Relaxed structures: In2S3

The amount of Se in In2S3 was varied, by putting it in place of one In atom in cells of 40 and 10 atoms. In each cell the atoms and the lattice relaxed.

In2S3 (R-3c), relaxed in PBEsol (our DFT code):
{"group": "R-3c", "cell": {"a": 6.573, "c": 17.607}, "sites": [["In", "12c", 0, 0, 0.1447], ["S", "18e", 0, 0.2972, 0.75]]}

Se substituting for In in In2S3 (R-3c), 6.25% Se, spin-polarized, relaxed in PBEsol (our DFT code):
{"group": "R3", "cell": {"a": 13.155, "c": 17.649}, "sites": [["In", "3a", 0, 0, 0.1437], ["In", "3a", 0, 0, 0.6455], ["In", "3a", 0, 0, 0.8555], ["In", "9b", 0.0004, 0.5, 0.6455], ["In", "9b", 0.0008, 0.5014, 0.1449], ["In", "9b", 0.0009, 0.5, 0.3552], ["In", "9b", 0.1668, 0.8327, 0.1891], ["S", "9b", 0.0004, 0.3517, 0.2494], ["S", "9b", 0.0012, 0.6492, 0.7507], ["S", "9b", 0.0179, 0.8334, 0.5838], ["S", "9b", 0.0187, 0.1875, 0.0838], ["S", "9b", 0.1493, 0.001, 0.7503], ["S", "9b", 0.1494, 0.1483, 0.2495], ["S", "9b", 0.1665, 0.6846, 0.5839], ["S", "9b", 0.1718, 0.4883, 0.0821], ["Se", "3a", 0, 0, 0.3501]]}

Se substituting for In in In2S3 (R-3c), 25% Se, relaxed in PBEsol (our DFT code):
10
Lattice="3.2632 5.6521 0 -3.2632 5.6521 0 0 -3.7681 5.9634" pbc="T T T"
In 0 3.768 0.243
S -1.33 1.921 1.486
S 2.265 3.54 1.486
S -0.935 5.843 1.486
In 0 0 2.576
In 0 7.536 3.45
S 0.893 1.785 4.434
S -2.164 3.986 4.434
S 1.271 5.533 4.434
Se 0 3.768 5.789

Se substituting for In in In2S3 (R-3c), 25% Se, relaxed in LDA (GPAW):
10
Lattice="3.2337 5.601 0 -3.2337 5.601 0 0 -3.734 5.9101" pbc="T T T"
In 0 3.734 0.247
S -1.313 1.906 1.48
S 2.239 3.511 1.48
S -0.927 5.785 1.48
In 0 0 2.543
In 0 7.468 3.42
S 0.884 1.766 4.391
S -2.147 3.953 4.391
S 1.263 5.484 4.391
Se 0 3.734 5.727

Se substituting for In in In2S3 (R-3c), 25% Se, relaxed in r2SCAN (our DFT code):
10
Lattice="3.2839 5.6879 0 -3.2839 5.6879 0 0 -3.792 6.0075" pbc="T T T"
In 0 3.792 0.249
S -1.321 1.925 1.497
S 2.277 3.582 1.497
S -0.957 5.869 1.497
In 0 0 2.616
In 0 7.584 3.443
S 0.923 1.784 4.471
S -2.201 3.997 4.471
S 1.278 5.595 4.471
Se 0 3.792 5.824

Se substituting for In in In2S3 (R-3c), 25% Se, relaxed in HSE06 (our DFT code):
10
Lattice="3.2797 5.6807 0 -3.2797 5.6807 0 0 -3.7871 6.0125" pbc="T T T"
In 0 3.787 0.163
S -1.36 1.949 1.459
S 2.272 3.528 1.459
S -0.912 5.884 1.459
In 0 0 2.642
In 0 7.574 3.582
S 0.913 1.794 4.443
S -2.183 3.993 4.443
S 1.27 5.575 4.443
Se 0 3.787 5.969
